Computed properties of NaBS2 (P21/c)

The starting structure is that of LiBO2 (P2_1/c), with Li replaced by Na and O replaced by S.

Method
PBEsol: plane-wave DFT (GPAW), gave the structure
HSE06@PBE: hybrid DFT (GPAW), at the PBEsol geometry

Computing times, on virtual CPUs of a shared server
Method | k-points | One run
PBEsol (GPAW) | 4×5×3 | 3.8 min on 2 CPUs
HSE06@PBE (GPAW) | 2×3×2 | 2.1 min on 4 CPUs
One run is the wall time to compute the 16-atom cell from scratch, at fixed geometry with those k-points, plus any analysis of its bands, orbitals and charges, which differs between methods.

The formation energy's elemental references include the S8 molecule.

Properties
Property | Method and value
Band gap (eV) | PBEsol gives 2.01, HSE06@PBE gives 3.16
Formation energy (eV/atom) | PBEsol gives −0.719
Volume per atom (Å³) | PBEsol gives 24.90
Bulk modulus (GPa) | PBEsol gives 19
Harmonic-mean hole mass (m_e) | PBEsol gives 0.73
Shear modulus (GPa) | PBEsol gives 6
Highest TO phonon at Γ (cm⁻¹) | PBEsol gives 945

In PBEsol the gap is direct; the valence edge is mainly S p. The machine-learned potential MACE-MPA-0 has no result, as it relaxes the parent to another structure.

Stability
At 0 K, PBEsol finds no imaginary vibration at the zone centre.

Structure
The crystal is monoclinic (P21/c). Its primitive cell in extended XYZ format, in Å:
16
Lattice="7.2313 0 0.0028 0 5.458 0 -3.8137 0 10.0925" pbc="T T T"
B 3.61 3.617 7.253
B -2.099 0.888 7.888
B -0.193 1.841 2.842
B 5.517 4.57 2.207
Na 1.088 1.434 6.261
Na 0.423 4.163 8.88
Na 2.33 4.024 3.834
Na 2.995 1.295 1.215
S 3.676 1.767 7.249
S -2.165 4.496 7.892
S -0.258 3.691 2.846
S 5.583 0.962 2.203
S 2.049 4.193 6.607
S -0.538 1.464 8.535
S 1.369 1.265 3.489
S 3.956 3.994 1.56

Na has 5 S at 2.79 to 2.94 Å; B has 3 S at 1.79 to 1.85 Å.